Relaxed structures: Mn2AlB2

A uniaxial stress strained Mn2AlB2 along [100]. Positive strain is tensile. The atoms and the rest of the lattice relaxed, so that the only stress is the imposed one.

Mn2AlB2 (Cmmm), spin-polarized, relaxed in PBE (VASP):
{"group": "Cmmm", "cell": {"a": 2.893, "b": 11.072, "c": 2.83}, "sites": [["Al", "2a", 0, 0, 0], ["B", "4i", 0, 0.206, 0], ["Mn", "4j", 0, 0.3548, 0.5]]}

Mn2AlB2 (Cmmm), -2.4% uniaxial strain along [100], spin-polarized, relaxed in PBE (VASP):
{"group": "Cmmm", "cell": {"a": 2.824, "b": 11.213, "c": 2.845}, "sites": [["Al", "2a", 0, 0, 0], ["B", "4i", 0, 0.2052, 0], ["Mn", "4j", 0, 0.3534, 0.5]]}

Mn2AlB2 (Cmmm), -1.2% uniaxial strain along [100], spin-polarized, relaxed in PBE (VASP):
{"group": "Cmmm", "cell": {"a": 2.858, "b": 11.141, "c": 2.837}, "sites": [["Al", "2a", 0, 0, 0], ["B", "4i", 0, 0.2056, 0], ["Mn", "4j", 0, 0.3542, 0.5]]}

Mn2AlB2 (Cmmm), +1.2% uniaxial strain along [100], spin-polarized, relaxed in PBE (VASP):
{"group": "Cmmm", "cell": {"a": 2.928, "b": 11.011, "c": 2.825}, "sites": [["Al", "2a", 0, 0, 0], ["B", "4i", 0, 0.2064, 0], ["Mn", "4j", 0, 0.3551, 0.5]]}

Mn2AlB2 (Cmmm), +2.4% uniaxial strain along [100], spin-polarized, relaxed in PBE (VASP):
{"group": "Cmmm", "cell": {"a": 2.963, "b": 10.956, "c": 2.821}, "sites": [["Al", "2a", 0, 0, 0], ["B", "4i", 0, 0.2067, 0], ["Mn", "4j", 0, 0.3552, 0.5]]}

Mn2AlB2 (Cmmm), +2.4% uniaxial strain along [100], other dimensions held, spin-polarized, relaxed in PBE (VASP):
{"group": "Cmmm", "cell": {"a": 2.963, "b": 11.072, "c": 2.83}, "sites": [["Al", "2a", 0, 0, 0], ["B", "4i", 0, 0.2068, 0], ["Mn", "4j", 0, 0.3544, 0.5]]}
